Relaxed structures: Au8Cu

One point defect at a time was put into Au8Cu: Cu-on-Au antisite (next to 10 Au and 2 Cu); O interstitial. The perfect cell has 27 atoms. Its lattice was held, and the atoms relaxed.

Au8Cu (I4/mmm), relaxed in r2SCAN+D3(BJ):
{"group": "I4/mmm", "cell": {"a": 8.695, "c": 3.957}, "sites": [["Au", "8h", 0.1614, 0.1614, 0.5], ["Au", "8i", 0, 0.3294, 0], ["Cu", "2a", 0, 0, 0]]}

A neutral Cu-on-Au antisite (next to 10 Au and 2 Cu) in Au8Cu (I4/mmm), 27-atom cell, relaxed in r2SCAN:
{"group": "Fmm2", "cell": {"a": 11.954, "b": 12.37, "c": 12.37}, "sites": [["Au", "4a", 0, 0, 0.335], ["Au", "8c", 0, 0.15, 0.5045], ["Au", "8c", 0, 0.1629, 0.8338], ["Au", "8c", 0, 0.1688, 0.1638], ["Au", "8d", 0.1633, 0, 0.1594], ["Au", "8d", 0.1657, 0, 0.8374], ["Au", "16e", 0.1651, 0.1585, 0.6647], ["Au", "16e", 0.1657, 0.1638, 0.9997], ["Au", "16e", 0.1661, 0.1653, 0.3353], ["Cu", "4a", 0, 0, 0.6677], ["Cu", "4a", 0, 0, 0.9987], ["Cu", "8d", 0.1687, 0, 0.5012]]}

A neutral Cu-on-Au antisite (next to 10 Au and 2 Cu) in Au8Cu (I4/mmm), 27-atom cell, relaxed in PBEsol:
{"group": "Fmm2", "cell": {"a": 11.839, "b": 12.25, "c": 12.25}, "sites": [["Au", "4a", 0, 0, 0.3354], ["Au", "8c", 0, 0.1526, 0.5037], ["Au", "8c", 0, 0.1635, 0.8339], ["Au", "8c", 0, 0.1682, 0.1642], ["Au", "8d", 0.1641, 0, 0.1603], ["Au", "8d", 0.1654, 0, 0.8368], ["Au", "16e", 0.1651, 0.1597, 0.6648], ["Au", "16e", 0.1658, 0.1639, 0.9998], ["Au", "16e", 0.1663, 0.1653, 0.335], ["Cu", "4a", 0, 0, 0.6668], ["Cu", "4a", 0, 0, 0.999], ["Cu", "8d", 0.168, 0, 0.5012]]}

A neutral Cu-on-Au antisite (next to 10 Au and 2 Cu) in Au8Cu (I4/mmm), 27-atom cell, relaxed in r2SCAN+D3(BJ):
{"group": "Fmm2", "cell": {"a": 11.872, "b": 12.297, "c": 12.297}, "sites": [["Au", "4a", 0, 0, 0.3351], ["Au", "8c", 0, 0.1507, 0.5042], ["Au", "8c", 0, 0.1631, 0.8338], ["Au", "8c", 0, 0.1687, 0.1639], ["Au", "8d", 0.1634, 0, 0.1596], ["Au", "8d", 0.1657, 0, 0.8373], ["Au", "16e", 0.1651, 0.1588, 0.6647], ["Au", "16e", 0.1657, 0.1638, 0.9998], ["Au", "16e", 0.1662, 0.1653, 0.3352], ["Cu", "4a", 0, 0, 0.6674], ["Cu", "4a", 0, 0, 0.9988], ["Cu", "8d", 0.1685, 0, 0.5012]]}

A neutral O interstitial in Au8Cu (I4/mmm), 27-atom cell, relaxed in r2SCAN:
{"group": "Fmm2", "cell": {"a": 11.954, "b": 12.37, "c": 12.37}, "sites": [["Au", "4a", 0, 0, 0.6846], ["Au", "4a", 0, 0, 0.9928], ["Au", "8c", 0, 0.1653, 0.169], ["Au", "8c", 0, 0.166, 0.8355], ["Au", "8c", 0, 0.1758, 0.5083], ["Au", "8d", 0.168, 0, 0.1719], ["Au", "8d", 0.1822, 0, 0.5019], ["Au", "16e", 0.1659, 0.1664, 0.999], ["Au", "16e", 0.167, 0.1638, 0.6723], ["Au", "16e", 0.167, 0.1609, 0.3359], ["Cu", "4a", 0, 0, 0.3012], ["Cu", "8d", 0.167, 0, 0.8347], ["O", "4a", 0, 0, 0.4523]]}

A neutral O interstitial in Au8Cu (I4/mmm), 27-atom cell, relaxed in PBEsol:
{"group": "Fmm2", "cell": {"a": 11.839, "b": 12.25, "c": 12.25}, "sites": [["Au", "4a", 0, 0, 0.6823], ["Au", "4a", 0, 0, 0.9946], ["Au", "8c", 0, 0.1653, 0.8359], ["Au", "8c", 0, 0.166, 0.1684], ["Au", "8c", 0, 0.1749, 0.508], ["Au", "8d", 0.1686, 0, 0.1711], ["Au", "8d", 0.1803, 0, 0.5028], ["Au", "16e", 0.1662, 0.1664, 0.9993], ["Au", "16e", 0.1664, 0.1611, 0.3363], ["Au", "16e", 0.1671, 0.1645, 0.6728], ["Cu", "4a", 0, 0, 0.299], ["Cu", "8d", 0.1668, 0, 0.8351], ["O", "4a", 0, 0, 0.45]]}

A neutral O interstitial in Au8Cu (I4/mmm), 27-atom cell, relaxed in r2SCAN+D3(BJ):
{"group": "Fmm2", "cell": {"a": 11.872, "b": 12.297, "c": 12.297}, "sites": [["Au", "4a", 0, 0, 0.6833], ["Au", "4a", 0, 0, 0.9935], ["Au", "8c", 0, 0.1655, 0.8355], ["Au", "8c", 0, 0.1655, 0.1689], ["Au", "8c", 0, 0.1755, 0.5081], ["Au", "8d", 0.1682, 0, 0.1718], ["Au", "8d", 0.1818, 0, 0.5021], ["Au", "16e", 0.166, 0.1664, 0.999], ["Au", "16e", 0.1667, 0.1608, 0.3361], ["Au", "16e", 0.1671, 0.164, 0.6725], ["Cu", "4a", 0, 0, 0.3006], ["Cu", "8d", 0.1668, 0, 0.8347], ["O", "4a", 0, 0, 0.4518]]}
